Relaxed structures: Ta6CAsN4

A uniaxial stress strained Ta6CAsN4 along [100]. Positive strain is tensile. Indices refer to the conventional cell of the ordered crystal (Pm). The atoms and the rest of the lattice relaxed, so that the only stress is the imposed one.

Ta6CAsN4 (Pm), relaxed in PBE (VASP):
{"group": "Pm", "cell": {"a": 5.448, "b": 6.011, "c": 5.465, "beta": 119.47}, "sites": [["As", "1a", 0.9974, 0, 0.6423], ["C", "1b", 0.6167, 0.5, 0.9866], ["N", "1a", 0.401, 0, 0.4021], ["N", "1a", 0.5976, 0, 0.0013], ["N", "1b", 0.3834, 0.5, 0.3727], ["N", "1b", 0.9976, 0.5, 0.6015], ["Ta", "1a", 0.0015, 0, 0.0798], ["Ta", "1b", 0.0069, 0.5, 0.9887], ["Ta", "2c", 0.3598, 0.2623, 0.6628], ["Ta", "2c", 0.6392, 0.2624, 0.2996]]}

Ta6CAsN4 (Pm), +1% uniaxial strain along [100], relaxed in PBE (VASP):
{"group": "Pm", "cell": {"a": 5.462, "b": 6.003, "c": 5.491, "beta": 119.69}, "sites": [["As", "1a", 0.3573, 0, 0.0008], ["C", "1b", 0.6296, 0.5, 0.617], ["N", "1a", 0.5967, 0, 0.5986], ["N", "1a", 0.9999, 0, 0.4006], ["N", "1b", 0.0116, 0.5, 0.383], ["N", "1b", 0.3947, 0.5, 0.9962], ["Ta", "1a", 0.9204, 0, 0.9994], ["Ta", "1b", 0.0165, 0.5, 0.0047], ["Ta", "2c", 0.3383, 0.2622, 0.6394], ["Ta", "2c", 0.6983, 0.262, 0.3604]]}

Ta6CAsN4 (Pm), +2% uniaxial strain along [100], relaxed in PBE (VASP):
{"group": "Pm", "cell": {"a": 5.46, "b": 5.995, "c": 5.482, "beta": 118.96}, "sites": [["As", "1a", 0.3595, 0, 0.0044], ["C", "1b", 0.629, 0.5, 0.6171], ["N", "1a", 0.0011, 0, 0.4003], ["N", "1a", 0.5971, 0, 0.5995], ["N", "1b", 0.0126, 0.5, 0.3826], ["N", "1b", 0.3927, 0.5, 0.9942], ["Ta", "1a", 0.9192, 0, 0.9973], ["Ta", "1b", 0.0145, 0.5, 0.0025], ["Ta", "2c", 0.3373, 0.262, 0.6399], ["Ta", "2c", 0.6998, 0.2617, 0.3612]]}

Ta6CAsN4 (Pm), +3% uniaxial strain along [100], relaxed in PBE (VASP):
{"group": "Pm", "cell": {"a": 5.458, "b": 5.988, "c": 5.473, "beta": 118.22}, "sites": [["As", "1a", 0.3619, 0, 0.0082], ["C", "1b", 0.6281, 0.5, 0.6169], ["N", "1a", 0.0025, 0, 0.4001], ["N", "1a", 0.5975, 0, 0.6004], ["N", "1b", 0.0137, 0.5, 0.3822], ["N", "1b", 0.3901, 0.5, 0.9916], ["Ta", "1a", 0.918, 0, 0.9952], ["Ta", "1b", 0.0122, 0.5, 0], ["Ta", "2c", 0.3363, 0.2617, 0.6406], ["Ta", "2c", 0.7017, 0.2612, 0.3621]]}

Ta6CAsN4 (Pm), +3% uniaxial strain along [100], other dimensions held, relaxed in PBE (VASP):
{"group": "Pm", "cell": {"a": 5.505, "b": 6.011, "c": 5.542, "beta": 118.95}, "sites": [["As", "1a", 0.3596, 0, 0.0044], ["C", "1b", 0.6296, 0.5, 0.6174], ["N", "1a", 0.0005, 0, 0.3985], ["N", "1a", 0.5987, 0, 0.6018], ["N", "1b", 0.0126, 0.5, 0.3816], ["N", "1b", 0.3897, 0.5, 0.9926], ["Ta", "1a", 0.9196, 0, 0.9978], ["Ta", "1b", 0.0141, 0.5, 0.0025], ["Ta", "2c", 0.3375, 0.2619, 0.6396], ["Ta", "2c", 0.7004, 0.2614, 0.3621]]}
